Computed properties of K2Li2SSe (P4mm)

The starting structure is a calculated one from the Open Quantum Materials Database.

Quantum ESPRESSO relaxed the cell in PBEsol, with PseudoDojo 0.4.1 norm-conserving PBEsol pseudopotentials, cutoffs of 80 Ry for the orbitals and 320 Ry for the density, and Gaussian smearing of 0.02 eV. A copy was also relaxed with the hybrid HSE06 (VASP).

Computing times, on virtual CPUs of a shared Intel Xeon server
Method | k-points | One run
PBEsol (Quantum ESPRESSO) | 6×6×4 | 2.9 min on 1 CPU
r2SCAN (VASP) | 6×6×4 | not given
MGGAC (VASP) | 6×6×4 | not given
CAM-B3LYP (VASP) | 4×4×2 | not given
HSE06 (VASP) | 4×4×2 | not given
One run is the wall time to compute the 6-atom cell from scratch, at fixed geometry with those k-points, plus any analysis of its bands, orbitals and charges, which differs between methods. Semilocal runs correct the energies, forces and stresses of CAM-B3LYP (VASP) and HSE06 (VASP) for a coarse k-mesh, and a single run's time leaves them out.

The formation energy's elemental references include the S8 molecule. A mobility here is the drift mobility that phonons alone allow, with no impurities, defects or alloy disorder; a Hall mobility can be 0.6 to 2 times that. It is from the Boltzmann equation at its own method's geometry, with bands fitted to a separate HSE06 run and spin–orbit coupling added. The phonons and couplings are PBEsol's, as the program for them takes no meta-GGA. The phonons are adjusted to match the speeds of sound and zone-centre vibrations of that method, and PBEsol's permittivity is lowered by a rule tuned to measured ones. In tests with r2SCAN the mobility was 0.7 to 1.2 times the highest measured one for the purest crystals (Si, Ge, GaAs and InP). Across 33 crystals this ratio was typically 1.3, as it was with PBEsol, and between 0.8 and 5 in four cases out of five. A change of under about 10% can be numerical. The HSE06 k-mesh is coarse, which can put its gap about 0.05 eV off.

{"space_group": "P4mm (No. 99)", "abc_angstrom": [4.358, 4.358, 7.05], "angles": [90, 90, 90], "sites": [["Li", "2c", 0, 0.5, 0.6709], ["S", "1b", 0.5, 0.5, 0.8529], ["K", "1a", 0, 0, 0.9987], ["K", "1b", 0.5, 0.5, 0.3186], ["Se", "1a", 0, 0, 0.4708]]}

Property | PBEsol | HSE06
Band gap (eV) | 2.83 | 3.80
Formation energy (eV/atom) | −1.241 | −1.323
Volume per atom (Å³) | 22.31 | 23.01
Electron mobility at 300 K (mean over directions), in cm²/(V s) | 67.8 | n/a

In PBEsol the gap is nearly direct; the valence edge is mainly Se p and S p. CAM-B3LYP typically makes a semiconductor's gap 2.5 eV too wide. The hybrid CAM-B3LYP in the program VASP disagrees on the band gap, giving 6.63 eV.

At 0 K, PBEsol finds no imaginary vibration at the zone centre.